Relaxed structures: CdO

In CdO, one O atom in 16 was replaced by S or As. All runs used one cell of 32 atoms, in which the atoms and the lattice relaxed.

CdO (Fm-3m), relaxed in SG4 (VASP):
{"group": "Fm-3m", "cell": {"a": 4.709}, "sites": [["Cd", "4a", 0, 0, 0], ["O", "4b", 0, 0, 0.5]]}

S substituting for O in CdO (Fm-3m), 1 in 16, relaxed in r2SCAN (our DFT code):
{"group": "Im-3m", "cell": {"a": 9.513}, "sites": [["Cd", "8c", 0.25, 0.25, 0.25], ["Cd", "12d", 0, 0.25, 0.5], ["Cd", "12e", 0, 0, 0.2654], ["O", "6b", 0, 0, 0.5], ["O", "24h", 0, 0.2533, 0.2533], ["S", "2a", 0, 0, 0]]}

S substituting for O in CdO (Fm-3m), 1 in 16, relaxed in PBEsol (our DFT code):
{"group": "Im-3m", "cell": {"a": 9.476}, "sites": [["Cd", "8c", 0.25, 0.25, 0.25], ["Cd", "12d", 0, 0.25, 0.5], ["Cd", "12e", 0, 0, 0.2651], ["O", "6b", 0, 0, 0.5], ["O", "24h", 0, 0.2531, 0.2531], ["S", "2a", 0, 0, 0]]}

S substituting for O in CdO (Fm-3m), 1 in 16, relaxed in SG4 (VASP):
{"group": "Im-3m", "cell": {"a": 9.512}, "sites": [["Cd", "8c", 0.25, 0.25, 0.25], ["Cd", "12d", 0, 0.25, 0.5], ["Cd", "12e", 0, 0, 0.2648], ["O", "6b", 0, 0, 0.5], ["O", "24h", 0, 0.2529, 0.2529], ["S", "2a", 0, 0, 0]]}

S substituting for O in CdO (Fm-3m), 1 in 16, relaxed in HSE06 (our DFT code):
{"group": "Im-3m", "cell": {"a": 9.514}, "sites": [["Cd", "8c", 0.25, 0.25, 0.25], ["Cd", "12d", 0, 0.25, 0.5], ["Cd", "12e", 0, 0, 0.2653], ["O", "6b", 0, 0, 0.5], ["O", "24h", 0, 0.2535, 0.2535], ["S", "2a", 0, 0, 0]]}

S substituting for O in CdO (Fm-3m), 1 in 16, relaxed in HISS (our DFT code):
{"group": "Im-3m", "cell": {"a": 9.461}, "sites": [["Cd", "8c", 0.25, 0.25, 0.25], ["Cd", "12d", 0, 0.25, 0.5], ["Cd", "12e", 0, 0, 0.2653], ["O", "6b", 0, 0, 0.5], ["O", "24h", 0, 0.2535, 0.2535], ["S", "2a", 0, 0, 0]]}

As substituting for O in CdO (Fm-3m), 1 in 16, relaxed in r2SCAN (our DFT code):
{"group": "Im-3m", "cell": {"a": 9.55}, "sites": [["As", "2a", 0, 0, 0], ["Cd", "8c", 0.25, 0.25, 0.25], ["Cd", "12d", 0, 0.25, 0.5], ["Cd", "12e", 0, 0, 0.2685], ["O", "6b", 0, 0, 0.5], ["O", "24h", 0, 0.2556, 0.2556]]}

As substituting for O in CdO (Fm-3m), 1 in 16, relaxed in PBEsol (our DFT code):
{"group": "Im-3m", "cell": {"a": 9.514}, "sites": [["As", "2a", 0, 0, 0], ["Cd", "8c", 0.25, 0.25, 0.25], ["Cd", "12d", 0, 0.25, 0.5], ["Cd", "12e", 0, 0, 0.2686], ["O", "6b", 0, 0, 0.5], ["O", "24h", 0, 0.2553, 0.2553]]}

As substituting for O in CdO (Fm-3m), 1 in 16, relaxed in SG4 (VASP):
{"group": "Im-3m", "cell": {"a": 9.549}, "sites": [["As", "2a", 0, 0, 0], ["Cd", "8c", 0.25, 0.25, 0.25], ["Cd", "12d", 0, 0.25, 0.5], ["Cd", "12e", 0, 0, 0.2684], ["O", "6b", 0, 0, 0.5], ["O", "24h", 0, 0.255, 0.255]]}

As substituting for O in CdO (Fm-3m), 1 in 16, relaxed in HSE06 (our DFT code):
{"group": "Im-3m", "cell": {"a": 9.553}, "sites": [["As", "2a", 0, 0, 0], ["Cd", "8c", 0.25, 0.25, 0.25], ["Cd", "12d", 0, 0.25, 0.5], ["Cd", "12e", 0, 0, 0.2688], ["O", "6b", 0, 0, 0.5], ["O", "24h", 0, 0.2557, 0.2557]]}

As substituting for O in CdO (Fm-3m), 1 in 16, relaxed in HISS (our DFT code):
{"group": "Im-3m", "cell": {"a": 9.5}, "sites": [["As", "2a", 0, 0, 0], ["Cd", "8c", 0.25, 0.25, 0.25], ["Cd", "12d", 0, 0.25, 0.5], ["Cd", "12e", 0, 0, 0.2688], ["O", "6b", 0, 0, 0.5], ["O", "24h", 0, 0.2558, 0.2558]]}
